Relaxed structures: Ga5NP4

Films of Ga5NP4 with (100) faces were cut to different thicknesses. Each has the bulk's composition, and bare surfaces. Indices refer to the conventional cell of the ordered crystal (Imm2). On the cubic axes of the simpler crystal in which N and P aren't told apart, (100) is of the type {110}. The in-plane lattice was held at the bulk's, and all atoms relaxed.

The (100) surface of Ga5NP4 (Imm2), 3.7 Å film, relaxed in r2SCAN (VASP):
20
Lattice="5.2232 0 0 0 18.7101 0 0 0 14.8573" pbc="T T F"
P 1.513 7.39 5.9
P 1.513 11.32 5.9
P 1.486 3.512 6.352
P 1.486 15.198 6.352
Ga 2.504 9.355 6.623
Ga 2.411 5.55 7.002
Ga 2.411 13.16 7.002
Ga 4.964 7.658 7.309
Ga 4.964 11.052 7.309
N 1.557 0 7.431
N 4.169 9.355 7.426
Ga 2.352 1.697 7.548
Ga 2.352 17.013 7.548
Ga 5.023 3.805 7.855
Ga 5.023 14.905 7.855
Ga 5.115 0 8.234
P 4.098 5.843 8.505
P 4.098 12.867 8.505
P 4.125 1.965 8.957
P 4.125 16.745 8.957

The (100) surface of Ga5NP4 (Imm2), 3.7 Å film, relaxed in PBEsol (VASP):
20
Lattice="5.2066 0 0 0 18.6716 0 0 0 14.8573" pbc="T T F"
P 1.51 7.372 5.9
P 1.51 11.3 5.9
P 1.489 3.506 6.329
P 1.489 15.166 6.329
Ga 2.488 9.336 6.648
Ga 2.403 5.537 7.022
Ga 2.403 13.135 7.022
Ga 4.944 7.641 7.313
Ga 4.944 11.031 7.313
N 1.551 0 7.417
N 4.154 9.336 7.441
Ga 2.341 1.695 7.544
Ga 2.341 16.977 7.544
Ga 5.006 3.799 7.835
Ga 5.006 14.872 7.835
Ga 5.092 0 8.209
P 4.092 5.83 8.528
P 4.092 12.842 8.528
P 4.114 1.964 8.957
P 4.114 16.708 8.957

The (100) surface of Ga5NP4 (Imm2), 5.6 Å film, relaxed in r2SCAN (VASP):
30
Lattice="5.2232 0 0 0 18.7101 0 0 0 16.7146" pbc="T T F"
P 1.236 3.614 6.175
P 1.236 15.096 6.175
P 1.334 7.575 6.283
P 1.334 11.135 6.283
N 1.489 0 6.754
Ga 2.343 1.664 6.772
Ga 2.363 5.552 6.753
Ga 2.363 13.158 6.753
Ga 2.343 17.047 6.772
Ga 2.687 9.355 6.927
Ga 0.347 0 8.357
P 4.091 1.825 8.357
Ga 0.199 3.742 8.357
P 4.067 5.675 8.357
Ga 0.084 7.729 8.357
N 4.076 9.355 8.357
Ga 0.084 10.981 8.357
P 4.067 13.035 8.357
Ga 0.199 14.968 8.357
P 4.091 16.885 8.357
Ga 2.687 9.355 9.788
Ga 2.343 1.664 9.943
Ga 2.343 17.047 9.943
N 1.489 0 9.961
Ga 2.363 5.552 9.962
Ga 2.363 13.158 9.962
P 1.334 7.575 10.432
P 1.334 11.135 10.432
P 1.236 3.614 10.54
P 1.236 15.096 10.54

The (100) surface of Ga5NP4 (Imm2), 5.6 Å film, relaxed in PBEsol (VASP):
30
Lattice="5.2066 0 0 0 18.6716 0 0 0 16.7146" pbc="T T F"
P 1.221 3.607 6.166
P 1.221 15.064 6.166
P 1.319 7.565 6.274
P 1.319 11.107 6.274
N 1.486 0 6.751
Ga 2.331 1.664 6.785
Ga 2.349 5.543 6.767
Ga 2.349 13.129 6.767
Ga 2.331 17.007 6.785
Ga 2.678 9.336 6.935
Ga 0.355 0 8.357
P 4.088 1.83 8.357
Ga 0.222 3.744 8.357
P 4.064 5.672 8.357
Ga 0.098 7.726 8.357
N 4.067 9.336 8.357
Ga 0.098 10.946 8.357
P 4.064 13 8.357
Ga 0.222 14.927 8.357
P 4.088 16.842 8.357
Ga 2.678 9.336 9.779
Ga 2.331 1.664 9.93
Ga 2.349 5.543 9.948
Ga 2.349 13.129 9.948
Ga 2.331 17.007 9.93
N 1.486 0 9.963
P 1.319 7.565 10.44
P 1.319 11.107 10.44
P 1.221 3.607 10.549
P 1.221 15.064 10.549

The (100) surface of Ga5NP4 (Imm2), 7.4 Å film, relaxed in r2SCAN (VASP):
40
Lattice="5.2232 0 0 0 18.7101 0 0 0 18.5719" pbc="T T F"
P 1.23 3.558 6.177
P 1.343 7.566 6.177
P 1.343 11.144 6.177
P 1.23 15.152 6.177
Ga 2.291 5.534 6.788
Ga 2.291 13.176 6.788
Ga 2.625 9.355 6.948
N 1.475 0 6.997
Ga 2.321 1.664 6.961
Ga 2.321 17.046 6.961
Ga 0.001 7.722 8.13
Ga 0.001 10.988 8.13
Ga 0.101 3.738 8.256
P 4.015 5.681 8.318
N 4.052 9.355 8.273
P 4.015 13.029 8.318
Ga 0.101 14.972 8.256
Ga 0.336 0 8.525
P 4.042 1.8 8.495
P 4.042 16.911 8.495
Ga 2.948 9.355 10.047
P 1.43 7.555 10.077
P 1.43 11.155 10.077
N 1.44 0 10.299
P 1.403 3.674 10.253
Ga 2.712 5.617 10.315
Ga 2.712 13.093 10.315
P 1.403 15.036 10.253
Ga 2.613 1.633 10.441
Ga 2.613 17.077 10.441
Ga 0.014 0 11.624
Ga 4.932 7.691 11.611
N 4.086 9.355 11.575
Ga 4.932 11.019 11.611
Ga 4.903 3.821 11.784
Ga 4.903 14.889 11.784
P 3.955 1.789 12.395
P 3.841 5.797 12.395
P 3.841 12.913 12.395
P 3.955 16.921 12.395

The (100) surface of Ga5NP4 (Imm2), 7.4 Å film, relaxed in PBEsol (VASP):
40
Lattice="5.2066 0 0 0 18.6716 0 0 0 18.5719" pbc="T T F"
P 1.217 3.547 6.169
P 1.332 7.555 6.172
P 1.332 11.117 6.172
P 1.217 15.125 6.169
Ga 2.27 5.521 6.809
Ga 2.27 13.151 6.809
N 1.471 0 6.996
Ga 2.312 1.664 6.976
Ga 2.612 9.336 6.97
Ga 2.312 17.008 6.976
Ga 0.004 7.712 8.132
Ga 0.004 10.959 8.132
Ga 0.111 3.735 8.259
P 4.008 5.674 8.323
N 4.043 9.336 8.279
P 4.008 12.998 8.323
Ga 0.111 14.937 8.259
Ga 0.345 0 8.528
P 4.036 1.799 8.504
P 4.036 16.873 8.504
Ga 2.948 9.336 10.044
P 1.433 7.537 10.068
P 1.433 11.134 10.068
P 1.405 3.662 10.249
P 1.405 15.01 10.249
N 1.439 0 10.293
Ga 2.714 5.601 10.313
Ga 2.714 13.071 10.313
Ga 2.607 1.623 10.44
Ga 2.607 17.048 10.44
Ga 0.008 0 11.602
Ga 4.915 7.672 11.596
N 4.074 9.336 11.576
Ga 4.915 11 11.596
Ga 4.873 3.815 11.763
Ga 4.873 14.857 11.763
P 3.935 1.781 12.4
P 3.82 5.789 12.403
P 3.82 12.882 12.403
P 3.935 16.891 12.4
